MgTaAu6 (P4/mmm)

This crystal was modelled from MgTaPd6 (P4/mmm) by replacing Pd by Au.

How was it computed?
Our DFT code relaxed the cell in PBEsol, with our DFT code's soft PAW datasets, plane waves to 420 eV, Gaussian smearing of 0.1 eV. A copy was also relaxed with the hybrid HSE06 (our DFT code) and the machine-learned potential SevenNet-0.

Computing times, on virtual CPUs of a shared AMD EPYC server
Method | k-points | One run
PBEsol (our DFT code) | 10×10×5 | 38 s on 1 CPU
OFR2 (VASP) | 10×10×5 | not given
r2SCAN (our DFT code) | 10×10×5 | 31 s on 1 CPU
HISS (our DFT code) | 8×8×4 | 62 s on 6 CPUs
HSE06 (our DFT code) | 8×8×4 | 45 s on 6 CPUs
SevenNet-0 | n/a | under 1 s on 1 CPU
One run is the wall time to compute the 8-atom cell from scratch, at fixed geometry with those k-points, plus any analysis of its bands, orbitals and charges, which differs between methods.

HSE06 tends to make a metal's bands too wide and its moments too large, so a GGA is often nearer to measurement. The density of states is a broadened average over interpolated bands, and can be 20% or more from the value at the Fermi level itself.

What does the calculation predict?
Property | Method and value
Formation energy (eV/atom) | PBEsol gives −0.100, HSE06 gives −0.046, SevenNet-0 gives −0.217
Volume per atom (Å³) | PBEsol gives 17.18, HSE06 gives 17.58, SevenNet-0 gives 17.85
Bulk modulus (GPa) | PBEsol gives 154, HSE06 gives 140, SevenNet-0 gives 136
Density of states at E_F (states/eV per atom) | PBEsol gives 0.63, HSE06 gives 0.41
Shear modulus (GPa) | PBEsol gives 26, HSE06 gives 30, SevenNet-0 gives 18
Highest phonon at Γ (cm⁻¹) | PBEsol gives 221, HSE06 gives 211, SevenNet-0 gives 202

It has no band gap in PBEsol, and the states at the Fermi level are mainly Ta d and Au d. It has none in HISS or HSE06 either. BLYP in the program VASP disagrees on the volume per atom, giving 19.30 Å³. The force field EAM has no result, as it relaxes the crystal to another structure.

What is known of its stability?
At 0 K, PBEsol finds no imaginary vibration at the zone centre.

Where are the atoms?
The crystal is tetragonal (P4/mmm). Its primitive cell in extended XYZ format, in Å:
8
Lattice="4.0817 0 0 0 4.0817 0 0 0 8.2483" pbc="T T T"
Mg 0 0 0
Au 2.041 2.041 0
Au 2.041 2.041 4.124
Au 0 2.041 2.103
Au 0 2.041 6.145
Au 2.041 0 2.103
Au 2.041 0 6.145
Ta 0 0 4.124